Relaxed structures: Ba2CuZnO4

In Ba2CuZnO4, one Cu atom in 4 was replaced by Li, Al or Sb. All runs used one cell of 32 atoms, in which the atoms and the lattice relaxed.

Ba2CuZnO4 (P4/mmm), relaxed in r2SCAN+SOC:
{"group": "P4/mmm", "cell": {"a": 3.877, "c": 9.301}, "sites": [["Ba", "2g", 0, 0, 0.2037], ["Cu", "1c", 0.5, 0.5, 0], ["O", "2f", 0, 0.5, 0], ["O", "2h", 0.5, 0.5, 0.3123], ["Zn", "1d", 0.5, 0.5, 0.5]]}

Ba2CuZnO4 (P4/mmm), relaxed in HSE06:
{"group": "P4/mmm", "cell": {"a": 3.884, "c": 9.356}, "sites": [["Ba", "2g", 0, 0, 0.2008], ["Cu", "1c", 0.5, 0.5, 0], ["O", "2f", 0, 0.5, 0], ["O", "2h", 0.5, 0.5, 0.313], ["Zn", "1d", 0.5, 0.5, 0.5]]}

Ba2CuZnO4 (P4/mmm), relaxed in HSE12s:
{"group": "P4/mmm", "cell": {"a": 3.872, "c": 9.328}, "sites": [["Ba", "2g", 0, 0, 0.2003], ["Cu", "1c", 0.5, 0.5, 0], ["O", "2f", 0, 0.5, 0], ["O", "2h", 0.5, 0.5, 0.3129], ["Zn", "1d", 0.5, 0.5, 0.5]]}

Li substituting for Cu in Ba2CuZnO4 (P4/mmm), 1 in 4, relaxed in r2SCAN:
{"group": "I4/mmm", "cell": {"a": 7.76, "c": 18.484}, "sites": [["Ba", "16m", 0.2484, 0.2484, 0.3983], ["Cu", "2a", 0, 0, 0], ["Cu", "4c", 0, 0.5, 0], ["Li", "2b", 0, 0, 0.5], ["O", "4e", 0, 0, 0.1571], ["O", "4e", 0, 0, 0.3462], ["O", "8g", 0, 0.5, 0.1557], ["O", "8i", 0, 0.2502, 0], ["O", "8j", 0, 0.2613, 0.5], ["Zn", "4d", 0, 0.5, 0.25], ["Zn", "4e", 0, 0, 0.2515]]}

Li substituting for Cu in Ba2CuZnO4 (P4/mmm), 1 in 4, relaxed in PBEsol:
{"group": "I4/mmm", "cell": {"a": 7.7, "c": 18.282}, "sites": [["Ba", "16m", 0.2484, 0.2484, 0.1019], ["Cu", "2b", 0, 0, 0.5], ["Cu", "4c", 0, 0.5, 0], ["Li", "2a", 0, 0, 0], ["O", "4e", 0, 0, 0.1526], ["O", "4e", 0, 0, 0.3439], ["O", "8g", 0, 0.5, 0.1546], ["O", "8i", 0, 0.2602, 0], ["O", "8j", 0, 0.25, 0.5], ["Zn", "4d", 0, 0.5, 0.25], ["Zn", "4e", 0, 0, 0.2484]]}

Li substituting for Cu in Ba2CuZnO4 (P4/mmm), 1 in 4, relaxed in r2SCAN+SOC:
{"group": "I4/mmm", "cell": {"a": 7.759, "c": 18.482}, "sites": [["Ba", "16m", 0.2484, 0.2484, 0.3983], ["Cu", "2a", 0, 0, 0], ["Cu", "4c", 0, 0.5, 0], ["Li", "2b", 0, 0, 0.5], ["O", "4e", 0, 0, 0.1571], ["O", "4e", 0, 0, 0.3462], ["O", "8g", 0, 0.5, 0.1557], ["O", "8i", 0, 0.2502, 0], ["O", "8j", 0, 0.2613, 0.5], ["Zn", "4d", 0, 0.5, 0.25], ["Zn", "4e", 0, 0, 0.2515]]}

Li substituting for Cu in Ba2CuZnO4 (P4/mmm), 1 in 4, relaxed in HSE06:
{"group": "I4/mmm", "cell": {"a": 7.772, "c": 18.589}, "sites": [["Ba", "16m", 0.2489, 0.2489, 0.3998], ["Cu", "2a", 0, 0, 0], ["Cu", "4c", 0, 0.5, 0], ["Li", "2b", 0, 0, 0.5], ["O", "4e", 0, 0, 0.1579], ["O", "4e", 0, 0, 0.3464], ["O", "8g", 0, 0.5, 0.1561], ["O", "8i", 0, 0.2577, 0], ["O", "8j", 0, 0.2628, 0.5], ["Zn", "4d", 0, 0.5, 0.25], ["Zn", "4e", 0, 0, 0.252]]}

Al substituting for Cu in Ba2CuZnO4 (P4/mmm), 1 in 4, relaxed in r2SCAN:
{"group": "I4mm", "cell": {"a": 7.841, "c": 18.173}, "sites": [["Al", "2a", 0, 0, 0.2691], ["Ba", "8c", 0.2409, 0.2409, 0.8534], ["Ba", "8c", 0.2494, 0.2494, 0.1506], ["Cu", "2a", 0, 0, 0.7492], ["Cu", "4b", 0, 0.5, 0.2527], ["O", "2a", 0, 0, 0.1028], ["O", "2a", 0, 0, 0.3801], ["O", "2a", 0, 0, 0.5739], ["O", "2a", 0, 0, 0.9112], ["O", "4b", 0, 0.5, 0.0997], ["O", "4b", 0, 0.5, 0.4078], ["O", "8d", 0, 0.2358, 0.2553], ["O", "8d", 0, 0.2475, 0.7504], ["Zn", "2a", 0, 0, 0.007], ["Zn", "2a", 0, 0, 0.4783], ["Zn", "4b", 0, 0.5, 0.0038]]}

Al substituting for Cu in Ba2CuZnO4 (P4/mmm), 1 in 4, relaxed in PBEsol:
{"group": "I4mm", "cell": {"a": 7.781, "c": 17.964}, "sites": [["Al", "2a", 0, 0, 0.268], ["Ba", "8c", 0.241, 0.241, 0.8536], ["Ba", "8c", 0.25, 0.25, 0.1502], ["Cu", "2a", 0, 0, 0.7494], ["Cu", "4b", 0, 0.5, 0.2527], ["O", "2a", 0, 0, 0.105], ["O", "2a", 0, 0, 0.3803], ["O", "2a", 0, 0, 0.5764], ["O", "2a", 0, 0, 0.9109], ["O", "4b", 0, 0.5, 0.1005], ["O", "4b", 0, 0.5, 0.4061], ["O", "8d", 0, 0.2378, 0.2547], ["O", "8d", 0, 0.2477, 0.7505], ["Zn", "2a", 0, 0, 0.0079], ["Zn", "2a", 0, 0, 0.4796], ["Zn", "4b", 0, 0.5, 0.0033]]}

Al substituting for Cu in Ba2CuZnO4 (P4/mmm), 1 in 4, relaxed in r2SCAN+SOC:
{"group": "I4mm", "cell": {"a": 7.841, "c": 18.17}, "sites": [["Al", "2a", 0, 0, 0.2691], ["Ba", "8c", 0.2409, 0.2409, 0.8534], ["Ba", "8c", 0.2494, 0.2494, 0.1506], ["Cu", "2a", 0, 0, 0.7492], ["Cu", "4b", 0, 0.5, 0.2527], ["O", "2a", 0, 0, 0.1028], ["O", "2a", 0, 0, 0.3802], ["O", "2a", 0, 0, 0.574], ["O", "2a", 0, 0, 0.9112], ["O", "4b", 0, 0.5, 0.0997], ["O", "4b", 0, 0.5, 0.4078], ["O", "8d", 0, 0.2358, 0.2553], ["O", "8d", 0, 0.2475, 0.7504], ["Zn", "2a", 0, 0, 0.007], ["Zn", "2a", 0, 0, 0.4784], ["Zn", "4b", 0, 0.5, 0.0038]]}

Al substituting for Cu in Ba2CuZnO4 (P4/mmm), 1 in 4, relaxed in HSE06:
{"group": "I4mm", "cell": {"a": 7.863, "c": 18.319}, "sites": [["Al", "2a", 0, 0, 0.2704], ["Ba", "8c", 0.2411, 0.2411, 0.8515], ["Ba", "8c", 0.2478, 0.2478, 0.1525], ["Cu", "2a", 0, 0, 0.7488], ["Cu", "4b", 0, 0.5, 0.2527], ["O", "2a", 0, 0, 0.1008], ["O", "2a", 0, 0, 0.3804], ["O", "2a", 0, 0, 0.5728], ["O", "2a", 0, 0, 0.9103], ["O", "4b", 0, 0.5, 0.0998], ["O", "4b", 0, 0.5, 0.4092], ["O", "8d", 0, 0.2344, 0.2559], ["O", "8d", 0, 0.2411, 0.7499], ["Zn", "2a", 0, 0, 0.0055], ["Zn", "2a", 0, 0, 0.4779], ["Zn", "4b", 0, 0.5, 0.0045]]}

Sb substituting for Cu in Ba2CuZnO4 (P4/mmm), 1 in 4, relaxed in r2SCAN:
{"group": "I4/mmm", "cell": {"a": 7.981, "c": 17.746}, "sites": [["Ba", "16m", 0.2375, 0.2375, 0.1059], ["Cu", "2a", 0, 0, 0], ["Cu", "4c", 0, 0.5, 0], ["O", "4e", 0, 0, 0.1684], ["O", "4e", 0, 0, 0.3752], ["O", "8g", 0, 0.5, 0.1506], ["O", "8i", 0, 0.2487, 0], ["O", "8j", 0, 0.2483, 0.5], ["Sb", "2b", 0, 0, 0.5], ["Zn", "4d", 0, 0.5, 0.25], ["Zn", "4e", 0, 0, 0.2699]]}

Sb substituting for Cu in Ba2CuZnO4 (P4/mmm), 1 in 4, relaxed in PBEsol:
{"group": "I4/mmm", "cell": {"a": 7.918, "c": 17.628}, "sites": [["Ba", "16m", 0.2378, 0.2378, 0.1059], ["Cu", "2a", 0, 0, 0], ["Cu", "4c", 0, 0.5, 0], ["O", "4e", 0, 0, 0.1654], ["O", "4e", 0, 0, 0.3728], ["O", "8g", 0, 0.5, 0.1499], ["O", "8i", 0, 0.248, 0], ["O", "8j", 0, 0.2536, 0.5], ["Sb", "2b", 0, 0, 0.5], ["Zn", "4d", 0, 0.5, 0.25], ["Zn", "4e", 0, 0, 0.2675]]}

Sb substituting for Cu in Ba2CuZnO4 (P4/mmm), 1 in 4, relaxed in r2SCAN+SOC:
{"group": "I4/mmm", "cell": {"a": 7.981, "c": 17.744}, "sites": [["Ba", "16m", 0.2375, 0.2375, 0.1059], ["Cu", "2a", 0, 0, 0], ["Cu", "4c", 0, 0.5, 0], ["O", "4e", 0, 0, 0.1683], ["O", "4e", 0, 0, 0.375], ["O", "8g", 0, 0.5, 0.1506], ["O", "8i", 0, 0.2488, 0], ["O", "8j", 0, 0.2483, 0.5], ["Sb", "2b", 0, 0, 0.5], ["Zn", "4d", 0, 0.5, 0.25], ["Zn", "4e", 0, 0, 0.2698]]}

Sb substituting for Cu in Ba2CuZnO4 (P4/mmm), 1 in 4, relaxed in HSE06:
{"group": "I4/mmm", "cell": {"a": 8.123, "c": 17.849}, "sites": [["Ba", "16m", 0.236, 0.236, 0.3992], ["Cu", "2b", 0, 0, 0.5], ["Cu", "4c", 0, 0.5, 0], ["O", "4e", 0, 0, 0.126], ["O", "4e", 0, 0, 0.3257], ["O", "8g", 0, 0.5, 0.152], ["O", "8i", 0, 0.2376, 0], ["O", "8j", 0, 0.2548, 0.5], ["Sb", "2a", 0, 0, 0], ["Zn", "4d", 0, 0.5, 0.25], ["Zn", "4e", 0, 0, 0.2269]]}

Sb substituting for Cu in Ba2CuZnO4 (P4/mmm), 1 in 4, relaxed in HSE12s:
{"group": "I4/mmm", "cell": {"a": 8.142, "c": 17.789}, "sites": [["Ba", "16m", 0.2356, 0.2356, 0.0994], ["Cu", "2a", 0, 0, 0], ["Cu", "4c", 0, 0.5, 0], ["O", "4e", 0, 0, 0.1765], ["O", "4e", 0, 0, 0.3751], ["O", "8g", 0, 0.5, 0.1522], ["O", "8i", 0, 0.2555, 0], ["O", "8j", 0, 0.2341, 0.5], ["Sb", "2b", 0, 0, 0.5], ["Zn", "4d", 0, 0.5, 0.25], ["Zn", "4e", 0, 0, 0.2749]]}
